Relaxed structures: Ga4Al4N7As

Hydrostatic pressure was applied to Ga4Al4N7As. The atoms and the lattice relaxed at each pressure.

Ga4Al4N7As (Pm), at 1.5 GPa, relaxed in PBE (VASP):
{"group": "Pm", "cell": {"a": 5.67, "b": 3.234, "c": 10.932, "beta": 99.73}, "sites": [["Al", "1a", 0.2505, 0, 0.7523], ["Al", "1a", 0.5568, 0, 0.5284], ["Al", "1a", 0.7477, 0, 0.2488], ["Al", "1b", 0.2389, 0.5, 0.2144], ["As", "1b", 0.3085, 0.5, 0.4295], ["Ga", "1a", 0.9965, 0, 0.994], ["Ga", "1b", 0.5014, 0.5, 0.9968], ["Ga", "1b", 0.754, 0.5, 0.7593], ["Ga", "1b", 0.968, 0.5, 0.5116], ["N", "1a", 0.053, 0, 0.1768], ["N", "1a", 0.3107, 0, 0.9319], ["N", "1a", 0.5645, 0, 0.7006], ["N", "1a", 0.8033, 0, 0.4354], ["N", "1b", 0.0672, 0.5, 0.6983], ["N", "1b", 0.5669, 0.5, 0.1836], ["N", "1b", 0.812, 0.5, 0.9385]]}

Ga4Al4N7As (Pm), at 3 GPa, relaxed in PBE (VASP):
{"group": "Pm", "cell": {"a": 5.652, "b": 3.223, "c": 10.9, "beta": 99.73}, "sites": [["Al", "1a", 0.2504, 0, 0.7522], ["Al", "1a", 0.5571, 0, 0.5285], ["Al", "1a", 0.748, 0, 0.2489], ["Al", "1b", 0.239, 0.5, 0.2143], ["As", "1b", 0.3085, 0.5, 0.4293], ["Ga", "1a", 0.9966, 0, 0.994], ["Ga", "1b", 0.5014, 0.5, 0.9969], ["Ga", "1b", 0.7539, 0.5, 0.7593], ["Ga", "1b", 0.9679, 0.5, 0.5116], ["N", "1a", 0.0529, 0, 0.1769], ["N", "1a", 0.3106, 0, 0.9319], ["N", "1a", 0.5643, 0, 0.7007], ["N", "1a", 0.8034, 0, 0.4352], ["N", "1b", 0.0671, 0.5, 0.6982], ["N", "1b", 0.5671, 0.5, 0.1836], ["N", "1b", 0.8119, 0.5, 0.9385]]}

Ga4Al4N7As (Pm), at 4.5 GPa, relaxed in PBE (VASP):
{"group": "Pm", "cell": {"a": 5.635, "b": 3.212, "c": 10.869, "beta": 99.74}, "sites": [["Al", "1a", 0.2504, 0, 0.7522], ["Al", "1a", 0.5573, 0, 0.5285], ["Al", "1a", 0.7483, 0, 0.249], ["Al", "1b", 0.2391, 0.5, 0.2141], ["As", "1b", 0.3085, 0.5, 0.4292], ["Ga", "1a", 0.9966, 0, 0.994], ["Ga", "1b", 0.5014, 0.5, 0.9969], ["Ga", "1b", 0.7537, 0.5, 0.7593], ["Ga", "1b", 0.9678, 0.5, 0.5116], ["N", "1a", 0.0528, 0, 0.1769], ["N", "1a", 0.3106, 0, 0.9319], ["N", "1a", 0.5641, 0, 0.7008], ["N", "1a", 0.8034, 0, 0.4349], ["N", "1b", 0.0669, 0.5, 0.6982], ["N", "1b", 0.5673, 0.5, 0.1837], ["N", "1b", 0.8118, 0.5, 0.9386]]}
